TiIrRhCu (Pmmm)

The starting structure is a calculated one from the Alexandria database (agm005213834).

How was it computed?
We optimised the atoms and lattice with plane-wave r2SCAN, keeping the symmetry. For comparison we relaxed it with PBEsol.

Computing times, on virtual CPUs of a shared Intel Xeon server
Method | k-points | One run
r2SCAN | 10×9×9 | 76 s on 1 CPU
PBEsol | 10×9×9 | 56 s on 1 CPU
r2SCAN+D3(BJ) | 10×9×9 | 44 s on 1 CPU
HSE06 | 8×7×7 | 82 s on 2 CPUs
One run is the wall time to compute the 4-atom cell from scratch, at fixed geometry with those k-points, plus any analysis of its bands, orbitals and charges, which differs between methods.

The plasma energy is the unscreened one, from the bands' slopes on the Fermi surface, which was sampled on a fine grid of its own, and not on the k-mesh. It is not the plasmon's energy, which is shifted by transitions between bands. Among metals that have been measured, Drude fits to optical data mostly come within 10% of such values for simple and noble metals. They are up to about 40% lower for transition metals and their compounds, and lower still for strongly correlated ones. The mean over directions is a root mean square. Spin-orbit coupling can matter with Ir: in tests on metals with 5d elements, it lowered the plasma energy by 5% typically and 17% at most. The resistivity is only the part that phonons cause in a perfect, ordered crystal, by the Boltzmann equation with harmonic phonons and no thermal expansion. In tests, half of 74 compounds measured 1.1 to 2 times r2SCAN's value, or 1.2 to 2.1 times PBEsol's, in part from their defects. A quarter measured more, carbides often several times as much, and a few about a third less than was computed. Spin-orbit coupling is left out, and can matter with Ir: in tests with Ta, W, Re, Ir and Pt, leaving it out put the resistivity 4 to 36% low. The mean over directions is the inverse of the mean conductivity, and is near a polycrystal's value.

Where are the atoms?
{"space_group": "Pmmm (No. 47)", "abc_angstrom": [3.53, 3.911, 3.929], "angles": [90, 90, 90], "sites": [["Ti", "1a", 0, 0, 0], ["Cu", "1g", 0, 0.5, 0.5], ["Rh", "1f", 0.5, 0.5, 0], ["Ir", "1d", 0.5, 0, 0.5]]}

What does the calculation predict?
Property | r2SCAN | PBEsol
Formation energy (eV/atom) | −0.575 | −0.532
Volume per atom (Å³) | 13.56 | 13.36
Resistivity from phonons at 300 K (mean over directions), in μΩ cm | 30.6 | 26.3
Drude plasma energy (mean over directions), in eV | 4.30 | 4.36

It has no band gap in r2SCAN, and the states at the Fermi level are mainly Ir d and Rh d. It has none in HSE06 either.

What is known of its stability?
At 0 K, r2SCAN finds no imaginary vibration in a supercell of 144 atoms.